Relaxed structures: Bi2SSe2

Films of Bi2SSe2 with (010) faces were cut to different thicknesses. Each has the bulk's composition, and bare surfaces. Indices refer to the conventional cell of the ordered crystal (Pnma). The in-plane lattice was held at the bulk's, and all atoms relaxed.

The (010) surface of Bi2SSe2 (Pnma), 4.1 Å film, relaxed in HSE06:
20
Lattice="11.4394 0 0 0 12.0253 0 0 0 15.0335" pbc="T T F"
Se 9.529 3.578 6.039
Se 7.63 9.59 6.039
Se 1.583 5.52 6.194
Se 4.137 11.533 6.194
S 0.914 1.525 6.419
S 4.806 7.537 6.419
Bi 8.115 5.711 6.962
Bi 9.044 11.723 6.962
Bi 5.931 2.321 7.4
Bi 11.228 8.333 7.4
Bi 0.211 3.692 7.634
Bi 5.509 9.705 7.634
Bi 2.395 0.302 8.072
Bi 3.324 6.315 8.072
S 6.634 4.488 8.615
S 10.525 10.501 8.615
Se 7.303 0.493 8.84
Se 9.856 6.505 8.84
Se 3.809 2.435 8.994
Se 1.911 8.448 8.994

The (010) surface of Bi2SSe2 (Pnma), 4.1 Å film, relaxed in PBEsol:
20
Lattice="11.2234 0 0 0 11.4561 0 0 0 15.0335" pbc="T T F"
Se 1.452 5.32 6.103
Se 4.16 11.048 6.103
Se 9.065 3.305 6.174
Se 7.77 9.033 6.174
S 0.644 1.305 6.31
S 4.967 7.033 6.31
Bi 7.815 5.613 7.089
Bi 9.02 11.341 7.089
Bi 5.71 2.195 7.417
Bi 11.125 7.923 7.417
Bi 0.098 3.533 7.617
Bi 5.513 9.261 7.617
Bi 2.203 0.116 7.945
Bi 3.409 5.844 7.945
S 6.256 4.423 8.723
S 10.579 10.151 8.723
Se 7.063 0.408 8.931
Se 3.453 2.423 8.86
Se 9.772 6.136 8.931
Se 2.158 8.151 8.86

The (010) surface of Bi2SSe2 (Pnma), 4.1 Å film, relaxed in r2SCAN:
20
Lattice="11.4525 0 0 0 11.9524 0 0 0 15.0335" pbc="T T F"
Se 9.485 3.537 6.065
Se 7.694 9.513 6.065
Se 1.576 5.463 6.179
Se 4.15 11.439 6.179
S 0.868 1.462 6.398
S 4.858 7.438 6.398
Bi 8.103 5.724 6.976
Bi 9.076 11.7 6.976
Bi 5.915 2.334 7.399
Bi 11.263 8.31 7.399
Bi 0.189 3.642 7.634
Bi 5.537 9.618 7.634
Bi 2.377 0.253 8.057
Bi 3.349 6.229 8.057
S 6.594 4.514 8.635
S 10.584 10.49 8.635
Se 7.302 0.513 8.855
Se 9.876 6.489 8.855
Se 3.758 2.439 8.969
Se 1.968 8.415 8.969

The (010) surface of Bi2SSe2 (Pnma), 6.1 Å film, relaxed in HSE06:
30
Lattice="11.4394 0 0 0 12.0253 0 0 0 17.067" pbc="T T F"
Bi 10.716 0.708 6.265
Se 1.258 5.232 6.349
Bi 6.443 6.721 6.265
Se 4.461 11.245 6.349
Bi 5.908 1.325 6.647
S 1.494 1.858 6.626
Se 9.316 2.878 6.554
Bi 11.251 7.338 6.647
S 4.225 7.871 6.626
Se 7.843 8.891 6.554
Se 7.475 0.113 8.534
Bi 2.41 0.296 8.534
Se 4.247 2.47 8.534
Bi 11.259 3.749 8.534
S 6.225 5.459 8.534
Se 9.684 6.126 8.534
Bi 3.309 6.309 8.534
Se 1.472 8.483 8.534
Bi 5.9 9.762 8.534
S 10.934 11.472 8.534
Bi 5.908 1.325 10.42
S 1.494 1.858 10.441
Bi 11.251 7.338 10.42
S 4.225 7.871 10.441
Se 9.316 2.878 10.513
Se 7.843 8.891 10.513
Se 1.258 5.232 10.718
Se 4.461 11.245 10.718
Bi 10.716 0.708 10.802
Bi 6.443 6.721 10.802

The (010) surface of Bi2SSe2 (Pnma), 6.1 Å film, relaxed in PBEsol:
30
Lattice="11.2234 0 0 0 11.4561 0 0 0 17.067" pbc="T T F"
Bi 10.29 0.583 6.264
Bi 6.545 6.311 6.264
Se 1.266 4.965 6.405
Se 4.345 10.693 6.405
Se 8.966 2.823 6.526
Se 7.869 8.551 6.526
S 1.326 1.677 6.596
S 4.286 7.405 6.596
Bi 5.709 1.454 6.679
Bi 11.126 7.182 6.679
Bi 2.236 0.085 8.534
Se 7.322 0.263 8.534
Se 3.9 2.455 8.534
Bi 11.024 3.564 8.534
S 6.28 5.01 8.534
Bi 3.376 5.813 8.534
Se 9.513 5.991 8.534
Se 1.712 8.183 8.534
Bi 5.811 9.293 8.534
S 10.555 10.738 8.534
Bi 5.709 1.454 10.388
Bi 11.126 7.182 10.388
S 1.326 1.677 10.471
Se 8.966 2.823 10.541
S 4.286 7.405 10.471
Se 7.869 8.551 10.541
Se 1.266 4.965 10.662
Se 4.345 10.693 10.662
Bi 10.29 0.583 10.803
Bi 6.545 6.311 10.803

The (010) surface of Bi2SSe2 (Pnma), 6.1 Å film, relaxed in r2SCAN:
30
Lattice="11.4525 0 0 0 11.9524 0 0 0 17.067" pbc="T T F"
Bi 10.552 0.686 6.264
Bi 6.627 6.662 6.264
Se 1.338 5.183 6.362
Se 4.388 11.159 6.362
Bi 5.767 1.371 6.638
S 1.369 1.765 6.595
Se 9.259 2.934 6.561
Bi 11.412 7.347 6.638
S 4.357 7.741 6.595
Se 7.919 8.91 6.561
Bi 2.267 0.203 8.534
Se 7.394 0.219 8.534
Se 4.073 2.479 8.534
Bi 11.263 3.736 8.534
S 6.364 5.356 8.534
Bi 3.459 6.18 8.534
Se 9.785 6.196 8.534
Se 1.653 8.455 8.534
Bi 5.915 9.712 8.534
S 10.815 11.332 8.534
Bi 5.767 1.371 10.429
Bi 11.412 7.347 10.429
S 1.369 1.765 10.472
Se 9.259 2.934 10.506
S 4.357 7.741 10.472
Se 7.919 8.91 10.506
Se 1.338 5.183 10.705
Se 4.388 11.159 10.705
Bi 10.552 0.686 10.803
Bi 6.627 6.662 10.803

The (010) surface of Bi2SSe2 (Pnma), 8.1 Å film, relaxed in HSE06:
40
Lattice="11.4394 0 0 0 12.0253 0 0 0 19.1005" pbc="T T F"
Se 9.335 3.914 5.859
Se 7.824 9.927 5.859
Se 1.587 5.744 6.276
Se 4.132 11.757 6.276
S 0.616 1.757 6.586
S 5.103 7.77 6.586
Bi 9.211 0.042 6.77
Bi 7.948 6.054 6.77
Bi 5.437 2.014 6.967
Bi 0.282 8.027 6.967
Bi 11.309 4.023 7.662
Bi 5.85 10.035 7.662
Bi 1.958 0.499 8.332
Bi 3.762 6.512 8.332
S 6.486 4.76 8.399
S 10.673 10.773 8.399
Se 7.253 0.762 8.551
Se 9.906 6.775 8.551
Se 3.654 2.665 8.823
Se 2.066 8.678 8.823
Se 9.374 3.348 10.277
Se 7.785 9.36 10.277
Se 1.534 5.25 10.55
Se 4.186 11.263 10.55
S 0.766 1.253 10.702
S 4.954 7.265 10.702
Bi 7.678 5.514 10.768
Bi 9.481 11.526 10.768
Bi 5.589 1.99 11.438
Bi 0.131 8.003 11.438
Bi 11.157 3.998 12.133
Bi 6.002 10.011 12.133
Bi 3.491 5.971 12.33
Bi 2.229 11.984 12.33
S 6.336 4.255 12.514
S 10.823 10.268 12.514
Se 7.307 0.269 12.824
Se 9.852 6.281 12.824
Se 3.615 2.098 13.242
Se 2.105 8.111 13.242

The (010) surface of Bi2SSe2 (Pnma), 8.1 Å film, relaxed in PBEsol:
40
Lattice="11.2234 0 0 0 11.4561 0 0 0 19.1005" pbc="T T F"
Se 8.999 3.489 5.989
Se 7.836 9.217 5.989
Se 1.515 5.385 6.294
Se 4.096 11.113 6.294
S 0.558 1.432 6.413
S 5.054 7.16 6.413
Bi 9.124 0.066 6.861
Bi 7.711 5.794 6.861
Bi 5.423 2.022 7.06
Bi 0.189 7.75 7.06
Bi 11.062 3.659 7.735
Bi 5.773 9.387 7.735
Bi 1.95 0.226 8.209
Bi 3.662 5.954 8.209
S 6.284 4.449 8.531
S 10.551 10.177 8.531
Se 7.04 0.567 8.68
Se 9.795 6.295 8.68
Se 3.468 2.603 8.795
Se 2.144 8.331 8.795
Se 9.08 3.125 10.306
Se 7.756 8.854 10.306
Se 1.428 5.161 10.42
Se 4.183 10.889 10.42
S 0.672 1.279 10.57
S 4.94 7.007 10.57
Bi 7.561 5.502 10.892
Bi 9.274 11.23 10.892
Bi 5.451 2.069 11.365
Bi 0.161 7.797 11.365
Bi 11.034 3.706 12.04
Bi 5.801 9.434 12.04
Bi 3.513 5.662 12.239
Bi 2.099 11.39 12.239
S 6.169 4.296 12.687
S 10.666 10.024 12.687
Se 7.127 0.343 12.806
Se 9.708 6.071 12.806
Se 3.387 2.239 13.111
Se 2.225 7.967 13.111

The (010) surface of Bi2SSe2 (Pnma), 8.1 Å film, relaxed in r2SCAN:
40
Lattice="11.4525 0 0 0 11.9524 0 0 0 19.1005" pbc="T T F"
Se 9.324 3.858 5.864
Se 7.855 9.835 5.864
Se 1.602 5.7 6.283
Se 4.124 11.676 6.283
S 0.63 1.713 6.53
S 5.096 7.689 6.53
Bi 9.237 0.056 6.761
Bi 7.942 6.032 6.761
Bi 5.446 2.042 6.973
Bi 0.28 8.018 6.973
Bi 11.318 3.965 7.665
Bi 5.861 9.941 7.665
Bi 1.961 0.449 8.299
Bi 3.766 6.426 8.299
S 6.468 4.726 8.393
S 10.711 10.702 8.393
Se 7.251 0.747 8.553
Se 9.928 6.724 8.553
Se 3.634 2.673 8.823
Se 2.092 8.649 8.823
Se 9.36 3.303 10.278
Se 7.819 9.28 10.278
Se 1.525 5.229 10.548
Se 4.201 11.205 10.548
S 0.742 1.25 10.708
S 4.984 7.227 10.708
Bi 7.687 5.527 10.802
Bi 9.492 11.503 10.802
Bi 5.592 2.012 11.436
Bi 0.135 7.988 11.436
Bi 11.172 3.934 12.127
Bi 6.007 9.91 12.127
Bi 3.51 5.921 12.339
Bi 2.216 11.897 12.339
S 6.356 4.263 12.571
S 10.823 10.239 12.571
Se 7.329 0.276 12.818
Se 9.85 6.252 12.818
Se 3.598 2.118 13.237
Se 2.129 8.094 13.237
